Relaxed structures: In2Se5

In In2Se5, every In atom was replaced by Al or Tl. Each began in the structure of In2Se5, and the atoms and the lattice relaxed within its symmetry.

In2Se5 (I4/m), relaxed in LDA (ABINIT):
{"group": "I4/m", "cell": {"a": 7.189, "c": 6.9}, "sites": [["In", "4d", 0, 0.5, 0.25], ["Se", "2a", 0, 0, 0], ["Se", "8h", 0.1891, 0.6943, 0.5]]}

In2Se5 (I4/m), relaxed in MS-PBEl (VASP):
{"group": "I4/m", "cell": {"a": 7.68, "c": 7.084}, "sites": [["In", "4d", 0, 0.5, 0.25], ["Se", "2a", 0, 0, 0], ["Se", "8h", 0.1652, 0.3064, 0]]}

Al2Se5 (I4/m), relaxed in PBEsol (VASP):
{"group": "I4/m", "cell": {"a": 7.203, "c": 6.385}, "sites": [["Al", "4d", 0, 0.5, 0.25], ["Se", "2a", 0, 0, 0], ["Se", "8h", 0.1788, 0.6796, 0.5]]}

Al2Se5 (I4/m), relaxed in LDA (ABINIT):
{"group": "I4/m", "cell": {"a": 7.099, "c": 6.327}, "sites": [["Al", "4d", 0, 0.5, 0.25], ["Se", "2a", 0, 0, 0], ["Se", "8h", 0.1776, 0.6832, 0.5]]}

Al2Se5 (I4/m), relaxed in MS-PBEl (VASP):
{"group": "I4/m", "cell": {"a": 7.587, "c": 6.454}, "sites": [["Al", "4d", 0, 0.5, 0.25], ["Se", "2a", 0, 0, 0], ["Se", "8h", 0.1538, 0.3173, 0]]}

Tl2Se5 (I4/m), relaxed in PBEsol (VASP):
{"group": "I4/m", "cell": {"a": 7.348, "c": 7.184}, "sites": [["Se", "2a", 0, 0, 0], ["Se", "8h", 0.1927, 0.3039, 0], ["Tl", "4d", 0, 0.5, 0.25]]}

Tl2Se5 (I4/m), relaxed in LDA (ABINIT):
{"group": "I4/m", "cell": {"a": 7.215, "c": 7.098}, "sites": [["Se", "2a", 0, 0, 0], ["Se", "8h", 0.1948, 0.6989, 0.5], ["Tl", "4d", 0, 0.5, 0.25]]}

Tl2Se5 (I4/m), relaxed in MS-PBEl (VASP):
{"group": "I4/m", "cell": {"a": 7.785, "c": 7.295}, "sites": [["Se", "2a", 0, 0, 0], ["Se", "8h", 0.1626, 0.3008, 0], ["Tl", "4d", 0, 0.5, 0.25]]}

Al2Se5 (I4/m), held on the lattice of In2Se5, relaxed in r2SCAN (VASP):
{"group": "I4/m", "cell": {"a": 7.471, "c": 7.045}, "sites": [["Al", "4d", 0, 0.5, 0.25], ["Se", "2a", 0, 0, 0], ["Se", "8h", 0.1533, 0.3242, 0]]}

Al2Se5 (I4/m), held on the lattice of In2Se5, relaxed in PBEsol (VASP):
{"group": "I4/m", "cell": {"a": 7.303, "c": 6.981}, "sites": [["Al", "4d", 0, 0.5, 0.25], ["Se", "2a", 0, 0, 0], ["Se", "8h", 0.1656, 0.3241, 0]]}

Al2Se5 (I4/m), held on the lattice of In2Se5, relaxed in LDA (ABINIT):
{"group": "I4/m", "cell": {"a": 7.188, "c": 6.899}, "sites": [["Al", "4d", 0, 0.5, 0.25], ["Se", "2a", 0, 0, 0], ["Se", "8h", 0.1706, 0.3254, 0]]}

Al2Se5 (I4/m), held on the lattice of In2Se5, relaxed in MS-PBEl (VASP):
{"group": "I4/m", "cell": {"a": 7.685, "c": 7.085}, "sites": [["Al", "4d", 0, 0.5, 0.25], ["Se", "2a", 0, 0, 0], ["Se", "8h", 0.1373, 0.3204, 0]]}
